Relaxed structures: LaPtSn

In LaPtSn, one Sn atom in 9 was replaced by Al, In or Sb. All runs used one cell of 27 atoms, in which the atoms and the lattice relaxed.

LaPtSn (P31m), relaxed in r2SCAN:
{"group": "P31m", "cell": {"a": 7.693, "c": 4.2}, "sites": [["La", "3c", 0, 0.5858, 0.0001], ["Pt", "1a", 0, 0, 0.0001], ["Pt", "2b", "1/3", "2/3", 0.4999], ["Sn", "3c", 0, 0.2479, 0.5]]}

LaPtSn (started in P31m), relaxed in PBEsol:
{"group": "P-62m", "cell": {"a": 7.596, "c": 4.17}, "sites": [["La", "3g", 0, 0.4145, 0.5], ["Pt", "1b", 0, 0, 0.5], ["Pt", "2c", "1/3", "2/3", 0], ["Sn", "3f", 0, 0.7507, 0]]}

LaPtSn (started in P31m), relaxed in r2SCAN+rVV10:
{"group": "P-62m", "cell": {"a": 7.653, "c": 4.185}, "sites": [["La", "3g", 0, 0.4145, 0.5], ["Pt", "1b", 0, 0, 0.5], ["Pt", "2c", "1/3", "2/3", 0], ["Sn", "3f", 0, 0.752, 0]]}

LaPtSn (P31m), relaxed in HSE06:
{"group": "P31m", "cell": {"a": 7.674, "c": 4.18}, "sites": [["La", "3c", 0, 0.4137, 0], ["Pt", "1a", 0, 0, 0.9999], ["Pt", "2b", "1/3", "2/3", 0.5002], ["Sn", "3c", 0, 0.7517, 0.5]]}

Al substituting for Sn in LaPtSn (P31m), 1 in 9, relaxed in r2SCAN:
27
Lattice="7.6784 0.0223 4.1892 -3.8198 6.6161 4.1892 -3.8585 -6.6385 4.1892" pbc="T T T"
Sn -0.962 -1.598 2.083
Sn 1.865 0.035 2.083
Al -0.904 1.566 2.096
La -2.218 3.842 4.144
La -2.273 -3.86 4.198
La 1.573 -2.725 4.183
La -3.186 0.003 4.176
La 4.479 0.038 4.198
Pt -0.045 0.078 4.151
La 1.591 2.761 4.176
Pt -0.007 -4.421 6.275
Pt -3.879 -2.396 6.295
Pt 3.832 -2.204 6.275
Sn -0.937 -1.628 6.286
Sn 1.878 -0.002 6.286
Sn -0.955 1.654 6.283
Pt -3.834 2.192 6.282
Pt 4.015 2.161 6.295
Pt 0.018 4.416 6.282
Pt 3.771 -6.532 8.409
La 1.607 -2.783 8.427
La -3.196 -0.011 8.383
Pt -0.01 0.018 8.387
La 1.607 2.762 8.383
Sn -0.95 -1.64 10.484
Sn 1.895 0.003 10.484
Sn -0.953 1.651 10.472

Al substituting for Sn in LaPtSn (P31m), 1 in 9, relaxed in PBEsol:
27
Lattice="7.5811 0.0225 4.1603 -3.7711 6.5317 4.1603 -3.81 -6.5542 4.1603" pbc="T T T"
Sn -0.957 -1.589 2.07
Sn 1.855 0.034 2.07
Al -0.904 1.565 2.081
Pt -0.04 0.069 4.127
La -2.189 3.791 4.122
La -2.243 -3.814 4.166
La 1.554 -2.691 4.155
La -3.146 0 4.151
La 4.424 0.036 4.166
La 1.573 2.725 4.151
Sn 2.826 -4.896 6.236
Pt -0.009 -4.361 6.231
Pt -3.826 -2.34 6.25
Pt 3.782 -2.173 6.231
Sn -0.94 -1.619 6.241
Sn 1.872 0.004 6.241
Sn -0.946 1.639 6.243
Pt 3.939 2.143 6.25
Pt -3.788 2.169 6.239
Pt 0.015 4.365 6.239
Sn -5.695 -0.025 6.252
Sn 2.869 4.92 6.252
Pt 3.73 -6.46 8.347
La -3.155 -0.013 8.325
Pt -0.005 0.009 8.329
La 1.588 2.726 8.325
La 1.586 -2.748 8.362

Al substituting for Sn in LaPtSn (P31m), 1 in 9, relaxed in HSE06:
27
Lattice="7.6545 0.02 4.1747 -3.8101 6.5994 4.175 -3.8446 -6.619 4.1747" pbc="T T T"
Sn -0.96 -1.597 2.077
Sn 1.863 0.033 2.077
Al -0.905 1.568 2.088
Pt -0.033 0.057 4.145
La -2.212 3.832 4.129
La -2.266 -3.853 4.185
La 1.571 -2.72 4.171
La -3.172 0.005 4.163
La 4.47 0.036 4.185
La 1.582 2.749 4.163
Pt -0.007 -4.407 6.255
Pt -3.858 -2.347 6.271
Pt 3.82 -2.197 6.255
Sn -0.938 -1.629 6.266
Sn 1.88 -0.002 6.266
Sn -0.952 1.649 6.26
Pt -3.824 2.196 6.262
Pt 3.962 2.167 6.271
Pt 0.01 4.41 6.262
Pt 3.776 -6.54 8.37
La 1.603 -2.776 8.398
La -3.185 -0.009 8.351
Pt -0.008 0.015 8.357
La 1.6 2.754 8.351
Sn -0.951 -1.638 10.443
Sn 1.894 0.004 10.443
Sn -0.951 1.647 10.437

In substituting for Sn in LaPtSn (P31m), 1 in 9, relaxed in r2SCAN:
27
Lattice="7.6907 0.0006 4.1965 -3.8449 6.6595 4.1966 -3.8459 -6.6601 4.1965" pbc="T T T"
Sn -0.95 -1.623 2.093
Sn 1.88 0.011 2.093
In -0.949 1.644 2.094
La -2.247 -3.885 4.199
La 1.597 -2.766 4.199
La -3.184 0.004 4.192
Pt 0.016 -0.028 4.214
La 4.488 0.004 4.199
La 1.588 2.759 4.192
La -2.245 3.889 4.17
Pt 0.001 -4.442 6.298
Pt -3.841 -2.231 6.298
Pt 3.846 -2.222 6.298
Sn -0.948 -1.649 6.308
Sn 1.902 -0.004 6.308
Sn -0.954 1.652 6.28
Pt -3.844 2.232 6.29
Pt 3.853 2.21 6.298
Pt -0.011 4.444 6.29
La 1.6 -2.772 8.417
La -3.198 0.004 8.395
Pt -0.009 0.016 8.397
La 1.596 2.771 8.395
Sn -0.961 -1.653 10.483
Sn 1.913 0.006 10.483
Sn -0.951 1.648 10.509
Pt 0.011 -0.02 12.567

In substituting for Sn in LaPtSn (P31m), 1 in 9, relaxed in PBEsol:
27
Lattice="7.5948 -0.0001 4.165 -3.7975 6.5775 4.165 -3.7973 -6.5774 4.165" pbc="T T T"
Sn -0.944 -1.614 2.078
Sn 1.87 0.01 2.078
In -0.943 1.633 2.079
La -2.217 3.84 4.141
La -2.219 -3.838 4.168
La 1.578 -2.733 4.167
La -3.143 0.004 4.161
Pt 0.016 -0.027 4.183
La 4.433 0.003 4.168
La 1.568 2.724 4.161
Sn -0.947 1.64 6.234
Pt -3.795 2.204 6.241
Pt -0.012 4.389 6.241
Sn 2.852 -4.94 6.265
Pt 0.001 -4.387 6.251
Pt -3.792 -2.196 6.251
Pt 3.799 -2.194 6.251
Sn -0.942 -1.64 6.261
Sn 1.891 -0.004 6.261
Pt 3.798 2.186 6.251
La -3.159 0.004 8.331
Pt -0.009 0.015 8.334
La 1.576 2.738 8.331
La 1.581 -2.738 8.352
Sn -0.954 -1.642 10.404
Sn 1.899 0.005 10.404
Pt 0.011 -0.02 12.473

In substituting for Sn in LaPtSn (P31m), 1 in 9, relaxed in HSE06:
27
Lattice="7.6682 -0.0005 4.182 -3.8346 6.6418 4.1823 -3.8337 -6.6411 4.182" pbc="T T T"
Sn -0.947 -1.62 2.085
Sn 1.876 0.01 2.085
In -0.949 1.643 2.087
La -2.24 -3.875 4.185
La 1.592 -2.758 4.185
La -3.171 0.004 4.179
Pt 0.018 -0.032 4.203
La 4.476 0.003 4.185
La 1.582 2.749 4.179
La -2.24 3.88 4.156
Pt 0.001 -4.43 6.277
Pt -3.827 -2.215 6.277
Pt 3.836 -2.216 6.277
Sn -0.945 -1.648 6.288
Sn 1.899 -0.006 6.288
Sn -0.952 1.649 6.258
Pt -3.831 2.227 6.269
Pt 3.832 2.206 6.277
Pt -0.013 4.432 6.269
La 1.596 -2.764 8.387
La -3.188 0.004 8.365
Pt -0.009 0.016 8.368
La 1.59 2.763 8.365
Sn -0.96 -1.65 10.445
Sn 1.909 0.006 10.445
Sn -0.95 1.645 10.473
Pt 0.012 -0.022 12.52

Sb substituting for Sn in LaPtSn (P31m), 1 in 9, relaxed in r2SCAN:
27
Lattice="7.6947 -0.025 4.2041 -3.867 6.6979 4.2006 -3.8257 -6.6763 4.2041" pbc="T T T"
Sn -0.943 -1.688 2.111
Sn 1.933 -0.028 2.111
Sb -0.976 1.69 2.107
La -2.251 -3.936 4.208
La 1.601 -2.772 4.202
Pt 0.032 -0.055 4.208
La -3.164 0.008 4.203
La 4.535 -0.018 4.208
La 1.575 2.744 4.203
La -2.276 3.942 4.228
Pt -3.844 6.658 4.209
Pt 0.002 -4.46 6.307
Pt 3.861 -2.232 6.307
Pt -3.83 -2.143 6.286
Sn -0.957 -1.663 6.308
Sn 1.918 -0.003 6.308
Sn -0.954 1.653 6.304
Pt -3.861 2.235 6.313
Pt 3.771 2.245 6.286
Pt -0.005 4.462 6.313
La 1.588 -2.75 8.38
La -3.18 0.005 8.401
Pt 0 0.001 8.399
La 1.586 2.757 8.401
Sn -0.944 -1.649 10.499
Sn 1.9 -0.007 10.499
Sn -0.958 1.66 10.504

Sb substituting for Sn in LaPtSn (P31m), 1 in 9, relaxed in PBEsol:
27
Lattice="7.6006 -0.0183 4.1704 -3.815 6.6078 4.1684 -3.7845 -6.5914 4.1704" pbc="T T T"
Sn -0.938 -1.671 2.092
Sn 1.916 -0.023 2.092
Sb -0.964 1.67 2.092
La -2.225 -3.879 4.174
La 1.579 -2.735 4.168
La -3.135 0.005 4.17
Pt 0.017 -0.03 4.17
La 4.472 -0.013 4.174
La 1.563 2.717 4.17
La -2.244 3.887 4.192
Pt -3.803 6.588 4.178
Pt -3.791 -2.145 6.241
Pt 3.753 2.211 6.241
Pt 0.004 -4.402 6.254
Pt 3.81 -2.204 6.254
Sn -0.948 -1.649 6.255
Sn 1.902 -0.004 6.255
Sn -0.949 1.644 6.254
Pt -3.811 2.199 6.264
Pt 0.001 4.4 6.264
La 1.568 -2.717 8.318
La -3.143 0.002 8.336
Pt -0.001 0.002 8.334
La 1.57 2.723 8.336
Sn -0.939 -1.638 10.419
Sn 1.888 -0.006 10.419
Sn -0.953 1.65 10.42

Sb substituting for Sn in LaPtSn (P31m), 1 in 9, relaxed in r2SCAN+rVV10:
27
Lattice="7.6555 -0.0224 4.1893 -3.8452 6.66 4.1857 -3.8084 -6.641 4.1893" pbc="T T T"
Sn -0.939 -1.679 2.102
Sn 1.924 -0.027 2.102
Sb -0.972 1.683 2.099
La -2.239 -3.911 4.193
La 1.593 -2.758 4.188
La -3.15 0.008 4.187
Pt 0.027 -0.046 4.191
La 4.506 -0.016 4.193
La 1.568 2.732 4.187
La -2.262 3.918 4.211
Pt -3.827 6.628 4.195
Pt 0.002 -4.436 6.283
Pt 3.841 -2.22 6.283
Pt -3.812 -2.141 6.263
Sn -0.951 -1.655 6.285
Sn 1.909 -0.004 6.285
Sn -0.951 1.647 6.282
Pt -3.84 2.219 6.293
Pt 3.76 2.231 6.263
Pt -0.002 4.435 6.293
La 1.58 -2.737 8.353
La -3.166 0.002 8.372
Pt -0.001 0.002 8.37
La 1.581 2.743 8.372
Sn -0.94 -1.643 10.463
Sn 1.893 -0.008 10.463
Sn -0.954 1.653 10.467

Sb substituting for Sn in LaPtSn (P31m), 1 in 9, relaxed in HSE06:
27
Lattice="7.673 -0.0158 4.19 -3.849 6.6667 4.1879 -3.8228 -6.6529 4.19" pbc="T T T"
Sn -0.944 -1.686 2.101
Sn 1.932 -0.026 2.101
Sb -0.968 1.677 2.101
La -2.248 -3.92 4.193
La 1.591 -2.755 4.188
La -3.16 0.003 4.19
Pt 0.015 -0.026 4.185
La 4.519 -0.014 4.193
La 1.577 2.738 4.19
La -2.267 3.927 4.212
Pt -3.84 6.651 4.202
Pt 0.001 -4.442 6.286
Pt -3.827 -2.16 6.27
Pt 3.846 -2.222 6.286
Sn -0.956 -1.657 6.283
Sn 1.913 -0.001 6.283
Sn -0.953 1.651 6.286
Pt -3.847 2.218 6.291
Pt 3.784 2.234 6.27
Pt 0.003 4.44 6.291
La 1.579 -2.735 8.357
La -3.166 0.001 8.375
Pt 0.002 -0.003 8.373
La 1.582 2.742 8.375
Sn -0.946 -1.647 10.47
Sn 1.899 -0.004 10.47
Sn -0.957 1.657 10.467
